Relaxed structures: Ta2GaC

In Ta2GaC, one C atom in 8 was replaced by Si, P or Ge. All runs used one cell of 32 atoms, in which the atoms and the lattice relaxed.

Si substituting for C in Ta2GaC (P63/mmc), 1 in 8, relaxed in r2SCAN:
{"group": "P-3m1", "cell": {"a": 6.318, "c": 13.52}, "sites": [["C", "1b", 0, 0, 0.5], ["C", "3e", 0, 0.5, 0], ["C", "3f", 0, 0.5, 0.5], ["Ga", "2d", "1/3", "2/3", 0.7432], ["Ga", "6i", 0.1705, 0.3411, 0.2518], ["Si", "1a", 0, 0, 0], ["Ta", "2d", "1/3", "2/3", 0.0888], ["Ta", "2d", "1/3", "2/3", 0.4122], ["Ta", "6i", 0.166, 0.332, 0.5895], ["Ta", "6i", 0.1772, 0.3544, 0.9024]]}

Si substituting for C in Ta2GaC (P63/mmc), 1 in 8, relaxed in PBEsol:
{"group": "P-3m1", "cell": {"a": 6.288, "c": 13.467}, "sites": [["C", "1b", 0, 0, 0.5], ["C", "3e", 0, 0.5, 0], ["C", "3f", 0, 0.5, 0.5], ["Ga", "2d", "1/3", "2/3", 0.7429], ["Ga", "6i", 0.17, 0.3401, 0.2518], ["Si", "1a", 0, 0, 0], ["Ta", "2d", "1/3", "2/3", 0.0888], ["Ta", "2d", "1/3", "2/3", 0.4123], ["Ta", "6i", 0.166, 0.3321, 0.5892], ["Ta", "6i", 0.1776, 0.3552, 0.9025]]}

Si substituting for C in Ta2GaC (P63/mmc), 1 in 8, relaxed in HSE06:
{"group": "P-3m1", "cell": {"a": 6.302, "c": 13.566}, "sites": [["C", "1b", 0, 0, 0.5], ["C", "3e", 0, 0.5, 0], ["C", "3f", 0, 0.5, 0.5], ["Ga", "2d", "1/3", "2/3", 0.7433], ["Ga", "6i", 0.17, 0.34, 0.2517], ["Si", "1a", 0, 0, 0], ["Ta", "2d", "1/3", "2/3", 0.0882], ["Ta", "2d", "1/3", "2/3", 0.4127], ["Ta", "6i", 0.166, 0.3321, 0.5887], ["Ta", "6i", 0.1772, 0.3543, 0.9032]]}

P substituting for C in Ta2GaC (P63/mmc), 1 in 8, relaxed in r2SCAN:
{"group": "P-3m1", "cell": {"a": 6.304, "c": 13.523}, "sites": [["C", "1b", 0, 0, 0.5], ["C", "3e", 0, 0.5, 0], ["C", "3f", 0, 0.5, 0.5], ["Ga", "2d", "1/3", "2/3", 0.7441], ["Ga", "6i", 0.1698, 0.3397, 0.2517], ["P", "1a", 0, 0, 0], ["Ta", "2d", "1/3", "2/3", 0.0891], ["Ta", "2d", "1/3", "2/3", 0.4114], ["Ta", "6i", 0.1661, 0.3321, 0.5898], ["Ta", "6i", 0.1765, 0.353, 0.9033]]}

P substituting for C in Ta2GaC (P63/mmc), 1 in 8, relaxed in PBEsol:
{"group": "P-3m1", "cell": {"a": 6.277, "c": 13.462}, "sites": [["C", "1b", 0, 0, 0.5], ["C", "3e", 0, 0.5, 0], ["C", "3f", 0, 0.5, 0.5], ["Ga", "2d", "1/3", "2/3", 0.7439], ["Ga", "6i", 0.1694, 0.3389, 0.2516], ["P", "1a", 0, 0, 0], ["Ta", "2d", "1/3", "2/3", 0.0891], ["Ta", "2d", "1/3", "2/3", 0.4115], ["Ta", "6i", 0.1661, 0.3322, 0.5894], ["Ta", "6i", 0.1767, 0.3534, 0.9036]]}

P substituting for C in Ta2GaC (P63/mmc), 1 in 8, relaxed in HSE06:
{"group": "P-3m1", "cell": {"a": 6.292, "c": 13.558}, "sites": [["C", "1b", 0, 0, 0.5], ["C", "3e", 0, 0.5, 0], ["C", "3f", 0, 0.5, 0.5], ["Ga", "2d", "1/3", "2/3", 0.7442], ["Ga", "6i", 0.1695, 0.339, 0.2516], ["P", "1a", 0, 0, 0], ["Ta", "2d", "1/3", "2/3", 0.0883], ["Ta", "2d", "1/3", "2/3", 0.4119], ["Ta", "6i", 0.1661, 0.3322, 0.589], ["Ta", "6i", 0.1764, 0.3527, 0.9043]]}

Ge substituting for C in Ta2GaC (P63/mmc), 1 in 8, relaxed in r2SCAN:
{"group": "P-3m1", "cell": {"a": 6.321, "c": 13.579}, "sites": [["C", "1b", 0, 0, 0.5], ["C", "3e", 0, 0.5, 0], ["C", "3f", 0, 0.5, 0.5], ["Ga", "2d", "1/3", "2/3", 0.7413], ["Ga", "6i", 0.1709, 0.3418, 0.2523], ["Ge", "1a", 0, 0, 0], ["Ta", "2d", "1/3", "2/3", 0.0885], ["Ta", "2d", "1/3", "2/3", 0.4125], ["Ta", "6i", 0.1658, 0.3316, 0.5891], ["Ta", "6i", 0.18, 0.36, 0.9004]]}

Ge substituting for C in Ta2GaC (P63/mmc), 1 in 8, relaxed in PBEsol:
{"group": "P-3m1", "cell": {"a": 6.292, "c": 13.521}, "sites": [["C", "1b", 0, 0, 0.5], ["C", "3e", 0, 0.5, 0], ["C", "3f", 0, 0.5, 0.5], ["Ga", "2d", "1/3", "2/3", 0.7411], ["Ga", "6i", 0.1703, 0.3407, 0.2522], ["Ge", "1a", 0, 0, 0], ["Ta", "2d", "1/3", "2/3", 0.0885], ["Ta", "2d", "1/3", "2/3", 0.4126], ["Ta", "6i", 0.1659, 0.3318, 0.5888], ["Ta", "6i", 0.1802, 0.3604, 0.9006]]}

Ge substituting for C in Ta2GaC (P63/mmc), 1 in 8, relaxed in HSE06:
{"group": "P-3m1", "cell": {"a": 6.307, "c": 13.62}, "sites": [["C", "1b", 0, 0, 0.5], ["C", "3e", 0, 0.5, 0], ["C", "3f", 0, 0.5, 0.5], ["Ga", "2d", "1/3", "2/3", 0.7415], ["Ga", "6i", 0.1703, 0.3406, 0.2523], ["Ge", "1a", 0, 0, 0], ["Ta", "2d", "1/3", "2/3", 0.0879], ["Ta", "2d", "1/3", "2/3", 0.413], ["Ta", "6i", 0.1659, 0.3318, 0.5883], ["Ta", "6i", 0.1798, 0.3596, 0.9013]]}
